Relaxed structures: VIr2Zn

Hydrostatic pressure was applied to VIr2Zn. The atoms and the lattice relaxed at each pressure.

VIr2Zn (P4/mmm), relaxed in AM05 (VASP):
{"group": "P4/mmm", "cell": {"a": 2.792, "c": 6.903}, "sites": [["Ir", "2h", 0.5, 0.5, 0.2412], ["V", "1a", 0, 0, 0], ["Zn", "1b", 0, 0, 0.5]]}

VIr2Zn (P4/mmm), relaxed in r2SCAN+D3(BJ) (our DFT code):
{"group": "P4/mmm", "cell": {"a": 2.815, "c": 6.803}, "sites": [["Ir", "2h", 0.5, 0.5, 0.2425], ["V", "1a", 0, 0, 0], ["Zn", "1b", 0, 0, 0.5]]}

VIr2Zn (P4/mmm), relaxed in HSE06 (our DFT code):
{"group": "P4/mmm", "cell": {"a": 2.836, "c": 6.81}, "sites": [["Ir", "2h", 0.5, 0.5, 0.2369], ["V", "1a", 0, 0, 0], ["Zn", "1b", 0, 0, 0.5]]}

VIr2Zn (P4/mmm), relaxed in LDA (SIESTA):
{"group": "P4/mmm", "cell": {"a": 2.795, "c": 6.763}, "sites": [["Ir", "2h", 0.5, 0.5, 0.2429], ["V", "1a", 0, 0, 0], ["Zn", "1b", 0, 0, 0.5]]}

VIr2Zn (P4/mmm), at 2 GPa, relaxed in r2SCAN (our DFT code):
{"group": "P4/mmm", "cell": {"a": 2.82, "c": 6.825}, "sites": [["Ir", "2h", 0.5, 0.5, 0.242], ["V", "1a", 0, 0, 0], ["Zn", "1b", 0, 0, 0.5]]}

VIr2Zn (P4/mmm), at 2 GPa, relaxed in PBEsol (our DFT code):
{"group": "P4/mmm", "cell": {"a": 2.789, "c": 6.889}, "sites": [["Ir", "2h", 0.5, 0.5, 0.2419], ["V", "1a", 0, 0, 0], ["Zn", "1b", 0, 0, 0.5]]}

VIr2Zn (P4/mmm), at 2 GPa, relaxed in AM05 (VASP):
{"group": "P4/mmm", "cell": {"a": 2.786, "c": 6.878}, "sites": [["Ir", "2h", 0.5, 0.5, 0.2417], ["V", "1a", 0, 0, 0], ["Zn", "1b", 0, 0, 0.5]]}

VIr2Zn (P4/mmm), at 2 GPa, relaxed in r2SCAN+D3(BJ) (our DFT code):
{"group": "P4/mmm", "cell": {"a": 2.809, "c": 6.78}, "sites": [["Ir", "2h", 0.5, 0.5, 0.243], ["V", "1a", 0, 0, 0], ["Zn", "1b", 0, 0, 0.5]]}

VIr2Zn (P4/mmm), at 2 GPa, relaxed in HSE06 (our DFT code):
{"group": "P4/mmm", "cell": {"a": 2.829, "c": 6.787}, "sites": [["Ir", "2h", 0.5, 0.5, 0.2376], ["V", "1a", 0, 0, 0], ["Zn", "1b", 0, 0, 0.5]]}

VIr2Zn (P4/mmm), at 4 GPa, relaxed in r2SCAN (our DFT code):
{"group": "P4/mmm", "cell": {"a": 2.814, "c": 6.801}, "sites": [["Ir", "2h", 0.5, 0.5, 0.2426], ["V", "1a", 0, 0, 0], ["Zn", "1b", 0, 0, 0.5]]}

VIr2Zn (P4/mmm), at 4 GPa, relaxed in PBEsol (our DFT code):
{"group": "P4/mmm", "cell": {"a": 2.783, "c": 6.866}, "sites": [["Ir", "2h", 0.5, 0.5, 0.2424], ["V", "1a", 0, 0, 0], ["Zn", "1b", 0, 0, 0.5]]}

VIr2Zn (P4/mmm), at 4 GPa, relaxed in AM05 (VASP):
{"group": "P4/mmm", "cell": {"a": 2.781, "c": 6.855}, "sites": [["Ir", "2h", 0.5, 0.5, 0.2422], ["V", "1a", 0, 0, 0], ["Zn", "1b", 0, 0, 0.5]]}

VIr2Zn (P4/mmm), at 4 GPa, relaxed in r2SCAN+D3(BJ) (our DFT code):
{"group": "P4/mmm", "cell": {"a": 2.803, "c": 6.757}, "sites": [["Ir", "2h", 0.5, 0.5, 0.2435], ["V", "1a", 0, 0, 0], ["Zn", "1b", 0, 0, 0.5]]}

VIr2Zn (P4/mmm), at 4 GPa, relaxed in HSE06 (our DFT code):
{"group": "P4/mmm", "cell": {"a": 2.822, "c": 6.763}, "sites": [["Ir", "2h", 0.5, 0.5, 0.2383], ["V", "1a", 0, 0, 0], ["Zn", "1b", 0, 0, 0.5]]}

VIr2Zn (P4/mmm), at 8 GPa, relaxed in r2SCAN (our DFT code):
{"group": "P4/mmm", "cell": {"a": 2.802, "c": 6.757}, "sites": [["Ir", "2h", 0.5, 0.5, 0.2435], ["V", "1a", 0, 0, 0], ["Zn", "1b", 0, 0, 0.5]]}

VIr2Zn (P4/mmm), at 8 GPa, relaxed in PBEsol (our DFT code):
{"group": "P4/mmm", "cell": {"a": 2.772, "c": 6.821}, "sites": [["Ir", "2h", 0.5, 0.5, 0.2432], ["V", "1a", 0, 0, 0], ["Zn", "1b", 0, 0, 0.5]]}

VIr2Zn (P4/mmm), at 8 GPa, relaxed in AM05 (VASP):
{"group": "P4/mmm", "cell": {"a": 2.77, "c": 6.814}, "sites": [["Ir", "2h", 0.5, 0.5, 0.243], ["V", "1a", 0, 0, 0], ["Zn", "1b", 0, 0, 0.5]]}

VIr2Zn (P4/mmm), at 8 GPa, relaxed in r2SCAN+D3(BJ) (our DFT code):
{"group": "P4/mmm", "cell": {"a": 2.792, "c": 6.716}, "sites": [["Ir", "2h", 0.5, 0.5, 0.2444], ["V", "1a", 0, 0, 0], ["Zn", "1b", 0, 0, 0.5]]}

VIr2Zn (P4/mmm), at 8 GPa, relaxed in HSE06 (our DFT code):
{"group": "P4/mmm", "cell": {"a": 2.81, "c": 6.721}, "sites": [["Ir", "2h", 0.5, 0.5, 0.2395], ["V", "1a", 0, 0, 0], ["Zn", "1b", 0, 0, 0.5]]}

VIr2Zn (P4/mmm), at 8 GPa, relaxed in LDA (SIESTA):
{"group": "P4/mmm", "cell": {"a": 2.771, "c": 6.696}, "sites": [["Ir", "2h", 0.5, 0.5, 0.2442], ["V", "1a", 0, 0, 0], ["Zn", "1b", 0, 0, 0.5]]}
